Relaxed structures: BaPt2As

Hydrostatic pressure was applied to BaPt2As. The atoms and the lattice relaxed at each pressure.

BaPt2As (I-42d), relaxed in BEEF-vdW (VASP):
{"group": "I-42d", "cell": {"a": 5.305, "c": 16.396}, "sites": [["As", "4b", 0, 0, 0.5], ["Ba", "4a", 0, 0, 0], ["Pt", "8d", 0.0178, 0.25, 0.625]]}

BaPt2As (I-42d), relaxed in LDA (VASP):
{"group": "I-42d", "cell": {"a": 5.131, "c": 16.087}, "sites": [["As", "4b", 0, 0, 0.5], ["Ba", "4a", 0, 0, 0], ["Pt", "8d", 0.028, 0.25, 0.625]]}

BaPt2As (I-42d), relaxed in LAK (VASP):
{"group": "I-42d", "cell": {"a": 5.331, "c": 16.216}, "sites": [["As", "4b", 0, 0, 0.5], ["Ba", "4a", 0, 0, 0], ["Pt", "8d", 0.0107, 0.25, 0.625]]}

BaPt2As (I-42d), at 0.5 GPa, relaxed in r2SCAN (our DFT code):
{"group": "I-42d", "cell": {"a": 5.214, "c": 16.16}, "sites": [["As", "4b", 0, 0, 0.5], ["Ba", "4a", 0, 0, 0], ["Pt", "8d", 0.0188, 0.25, 0.625]]}

BaPt2As (I-42d), at 0.5 GPa, relaxed in PBEsol (our DFT code):
{"group": "I-42d", "cell": {"a": 5.163, "c": 16.118}, "sites": [["As", "4b", 0, 0, 0.5], ["Ba", "4a", 0, 0, 0], ["Pt", "8d", 0.0253, 0.25, 0.625]]}

BaPt2As (I-42d), at 0.5 GPa, relaxed in BEEF-vdW (VASP):
{"group": "I-42d", "cell": {"a": 5.286, "c": 16.384}, "sites": [["As", "4b", 0, 0, 0.5], ["Ba", "4a", 0, 0, 0], ["Pt", "8d", 0.0198, 0.25, 0.625]]}

BaPt2As (I-42d), at 0.5 GPa, relaxed in LDA (VASP):
{"group": "I-42d", "cell": {"a": 5.117, "c": 16.079}, "sites": [["As", "4b", 0, 0, 0.5], ["Ba", "4a", 0, 0, 0], ["Pt", "8d", 0.0293, 0.25, 0.625]]}

BaPt2As (I-42d), at 0.5 GPa, relaxed in HISS (our DFT code):
{"group": "I-42d", "cell": {"a": 5.223, "c": 16.055}, "sites": [["As", "4b", 0, 0, 0.5], ["Ba", "4a", 0, 0, 0], ["Pt", "8d", 0.0127, 0.25, 0.625]]}

BaPt2As (I-42d), at 0.5 GPa, relaxed in HSE06 (our DFT code):
{"group": "I-42d", "cell": {"a": 5.222, "c": 16.135}, "sites": [["As", "4b", 0, 0, 0.5], ["Ba", "4a", 0, 0, 0], ["Pt", "8d", 0.0176, 0.25, 0.625]]}

BaPt2As (I-42d), at 1 GPa, relaxed in r2SCAN (our DFT code):
{"group": "I-42d", "cell": {"a": 5.198, "c": 16.152}, "sites": [["As", "4b", 0, 0, 0.5], ["Ba", "4a", 0, 0, 0], ["Pt", "8d", 0.0204, 0.25, 0.625]]}

BaPt2As (I-42d), at 1 GPa, relaxed in PBEsol (our DFT code):
{"group": "I-42d", "cell": {"a": 5.148, "c": 16.109}, "sites": [["As", "4b", 0, 0, 0.5], ["Ba", "4a", 0, 0, 0], ["Pt", "8d", 0.0267, 0.25, 0.625]]}

BaPt2As (I-42d), at 1 GPa, relaxed in BEEF-vdW (VASP):
{"group": "I-42d", "cell": {"a": 5.268, "c": 16.369}, "sites": [["As", "4b", 0, 0, 0.5], ["Ba", "4a", 0, 0, 0], ["Pt", "8d", 0.0208, 0.25, 0.625]]}

BaPt2As (I-42d), at 1 GPa, relaxed in LDA (VASP):
{"group": "I-42d", "cell": {"a": 5.102, "c": 16.073}, "sites": [["As", "4b", 0, 0, 0.5], ["Ba", "4a", 0, 0, 0], ["Pt", "8d", 0.0303, 0.25, 0.625]]}

BaPt2As (I-42d), at 1 GPa, relaxed in HISS (our DFT code):
{"group": "I-42d", "cell": {"a": 5.206, "c": 16.05}, "sites": [["As", "4b", 0, 0, 0.5], ["Ba", "4a", 0, 0, 0], ["Pt", "8d", 0.015, 0.25, 0.625]]}

BaPt2As (I-42d), at 1 GPa, relaxed in HSE06 (our DFT code):
{"group": "I-42d", "cell": {"a": 5.204, "c": 16.129}, "sites": [["As", "4b", 0, 0, 0.5], ["Ba", "4a", 0, 0, 0], ["Pt", "8d", 0.0196, 0.25, 0.625]]}

BaPt2As (I-42d), at 1.5 GPa, relaxed in r2SCAN (our DFT code):
{"group": "I-42d", "cell": {"a": 5.183, "c": 16.143}, "sites": [["As", "4b", 0, 0, 0.5], ["Ba", "4a", 0, 0, 0], ["Pt", "8d", 0.0219, 0.25, 0.625]]}

BaPt2As (I-42d), at 1.5 GPa, relaxed in PBEsol (our DFT code):
{"group": "I-42d", "cell": {"a": 5.133, "c": 16.101}, "sites": [["As", "4b", 0, 0, 0.5], ["Ba", "4a", 0, 0, 0], ["Pt", "8d", 0.028, 0.25, 0.625]]}

BaPt2As (I-42d), at 1.5 GPa, relaxed in BEEF-vdW (VASP):
{"group": "I-42d", "cell": {"a": 5.249, "c": 16.359}, "sites": [["As", "4b", 0, 0, 0.5], ["Ba", "4a", 0, 0, 0], ["Pt", "8d", 0.0229, 0.25, 0.625]]}

BaPt2As (I-42d), at 1.5 GPa, relaxed in LDA (VASP):
{"group": "I-42d", "cell": {"a": 5.088, "c": 16.063}, "sites": [["As", "4b", 0, 0, 0.5], ["Ba", "4a", 0, 0, 0], ["Pt", "8d", 0.0317, 0.25, 0.625]]}

BaPt2As (I-42d), at 1.5 GPa, relaxed in LAK (VASP):
{"group": "I-42d", "cell": {"a": 5.277, "c": 16.19}, "sites": [["As", "4b", 0, 0, 0.5], ["Ba", "4a", 0, 0, 0], ["Pt", "8d", 0.0178, 0.25, 0.625]]}

BaPt2As (I-42d), at 1.5 GPa, relaxed in HISS (our DFT code):
{"group": "I-42d", "cell": {"a": 5.19, "c": 16.044}, "sites": [["As", "4b", 0, 0, 0.5], ["Ba", "4a", 0, 0, 0], ["Pt", "8d", 0.017, 0.25, 0.625]]}

BaPt2As (I-42d), at 1.5 GPa, relaxed in HSE06 (our DFT code):
{"group": "I-42d", "cell": {"a": 5.188, "c": 16.123}, "sites": [["As", "4b", 0, 0, 0.5], ["Ba", "4a", 0, 0, 0], ["Pt", "8d", 0.0214, 0.25, 0.625]]}
